Lu2SSe2 (C2/m)

This crystal was built from Sc2SSe2 (Immm) by replacing Sc by Lu, then rearranging the S and Se atoms into a pattern of space group C2/m.

HSE06: hybrid DFT (VASP), gave the structure
r2SCAN: meta-GGA DFT (VASP), relaxed for itself
SevenNet-l3i5: machine-learned potential, relaxed for itself
TASK: meta-GGA DFT (GPAW), at the HSE06 geometry

Computing times, on virtual CPUs of a shared Intel Xeon server
Method | k-points | One run
HSE06 (VASP) | 2×2×2 | not given
r2SCAN (VASP) | 4×4×4 | not given
TASK (GPAW) | 4×4×4 | 6.1 min on 6 CPUs
DD-RSH-CAM (VASP) | 2×2×2 | not given
SevenNet-l3i5 | n/a | under 1 s on 1 CPU
One run is the wall time to compute the 10-atom cell from scratch, at fixed geometry with those k-points, plus any analysis of its bands, orbitals and charges, which differs between methods. One run of DD-RSH-CAM (VASP) leaves out the run for its permittivity. Semilocal runs correct the energies, forces and stresses of HSE06 (VASP) for a coarse k-mesh, and a single run's time leaves them out.

The formation energy's elemental references include the S8 molecule. TASK is a meta-GGA for band gaps, whose exchange depends strongly on the kinetic energy density, with LDA correlation. The HSE06 k-mesh is coarse, which can put its gap about 0.1 eV off.

The crystal is monoclinic (C2/m). Its primitive cell in fractional coordinates:
a, b, c = 6.721, 6.729, 7.099 Å; α, β, γ = 98.32°, 118.25°, 72.21°
Se 0.75 0.25 0
Se 0.25 0.75 0
Se 0.5666 0.75 0.6332
Se 0.9334 0.75 0.3668
Lu 0.6549 0.4936 0.3203
Lu 0.1655 0.0064 0.3203
Lu 0.8451 0.0064 0.6797
Lu 0.3345 0.4936 0.6797
S 0.0545 0.25 0.609
S 0.4455 0.25 0.391

Lu has 2 S at 2.68 to 2.69 and 4 Se at 2.79 to 2.82 Å.

Property | Method and value
Band gap (eV) | HSE06 gives 2.32, r2SCAN gives 1.79, TASK gives 2.68
Formation energy (eV/atom) | HSE06 gives −2.118, r2SCAN gives −2.170, SevenNet-l3i5 gives −1.914
Volume per atom (Å³) | HSE06 gives 26.93, r2SCAN gives 26.59, SevenNet-l3i5 gives 26.83
Bulk modulus (GPa) | SevenNet-l3i5 gives 48
Harmonic-mean electron mass (m_e) | r2SCAN gives 0.381
Harmonic-mean hole mass (m_e) | r2SCAN gives 0.40

In HSE06 the gap is indirect; the valence edge is mainly Se p; the conduction edge is mainly Lu d.

At 0 K, SevenNet-l3i5 finds no imaginary vibration in a supercell of 80 atoms.